Crystal record: Pt4Zn (I4/m)

This crystal was derived from Pt4Cu (I4/m) by replacing Cu by Zn.

Our DFT code relaxed the cell in r2SCAN, with our DFT code's soft PAW datasets, plane waves to 500 eV, Gaussian smearing of 0.1 eV. A copy was also relaxed with the hybrid HSE06 (our DFT code), PBEsol (our DFT code) and the machine-learned potential MACE-MPA-0.

Computing times, on virtual CPUs of a shared AMD EPYC server
Method | k-points | One run
r2SCAN (our DFT code) | 10×10×10 | 52 s on 1 CPU
PBEsol (our DFT code) | 10×10×10 | 30 s on 1 CPU
r2SCAN+D3(BJ) (our DFT code) | 10×10×10 | 27 s on 1 CPU
MS-PBEl (VASP) | 10×10×10 | not given
HISS (our DFT code) | 8×8×8 | 50 s on 4 CPUs
HSE06 (our DFT code) | 8×8×8 | 45 s on 4 CPUs
MACE-MPA-0 | n/a | under 1 s on 1 CPU
One run is the wall time to compute the 5-atom cell from scratch, at fixed geometry with those k-points, plus any analysis of its bands, orbitals and charges, which differs between methods.

HSE06 tends to make a metal's bands too wide and its moments too large, so a GGA is often nearer to measurement. The density of states is a broadened average over interpolated bands, and can be 20% or more from the value at the Fermi level itself.

Formation energy (eV/atom): r2SCAN gives −0.255, HSE06 gives −0.320, PBEsol gives −0.221, MACE-MPA-0 gives −0.227
Volume per atom (Å³): r2SCAN gives 14.96, HSE06 gives 14.93, PBEsol gives 14.72, MACE-MPA-0 gives 15.26
Bulk modulus (GPa): HSE06 gives 232, PBEsol gives 250, MACE-MPA-0 gives 211
Density of states at E_F (states/eV per atom): r2SCAN gives 0.97, HSE06 gives 0.54, PBEsol gives 1.08
Shear modulus (GPa): HSE06 gives 64, PBEsol gives 64, MACE-MPA-0 gives 56
Debye temperature from elasticity (K): HSE06 gives 251, PBEsol gives 250, MACE-MPA-0 gives 236

It has no band gap in r2SCAN, and the states at the Fermi level are mainly Pt d. It has none in HISS or HSE06 either.

At 0 K, r2SCAN finds no imaginary vibration at the zone centre.

data_Pt4Zn
_symmetry_space_group_name_H-M 'I4/m'
_symmetry_Int_Tables_number 87
_cell_length_a 6.162
_cell_length_b 6.162
_cell_length_c 3.94
_cell_angle_alpha 90
_cell_angle_beta 90
_cell_angle_gamma 90
loop_
_atom_site_label
_atom_site_fract_x
_atom_site_fract_y
_atom_site_fract_z
Zn1 0 0 0
Pt1 0.1993 0.3932 0